Relaxed structures: Bi4AsO4I

In Bi4AsO4I, every As atom was replaced by P or Sb. Each began in the structure of Bi4AsO4I, and the atoms and the lattice relaxed within its symmetry.

Bi4PO4I (C2/m), unstable to distortion according to a learned potential, relaxed in r2SCAN:
{"group": "C2/m", "cell": {"a": 12.865, "b": 3.879, "c": 8.31, "beta": 104.07}, "sites": [["Bi", "4i", 0.1314, 0.5, 0.384], ["Bi", "4i", 0.1679, 0.5, 0.8353], ["I", "2a", 0, 0, 0], ["O", "4i", 0.2433, 0.5, 0.1125], ["O", "4i", 0.2491, 0, 0.3785], ["P", "2c", 0, 0, 0.5]]}

Bi4SbO4I (C2/m), unstable to distortion according to a learned potential, relaxed in r2SCAN:
{"group": "C2/m", "cell": {"a": 13.442, "b": 3.981, "c": 8.198, "beta": 105.57}, "sites": [["Bi", "4i", 0.1435, 0.5, 0.3634], ["Bi", "4i", 0.1671, 0.5, 0.8308], ["I", "2a", 0, 0, 0], ["O", "4i", 0.2468, 0.5, 0.1178], ["O", "4i", 0.2491, 0, 0.3788], ["Sb", "2c", 0, 0, 0.5]]}
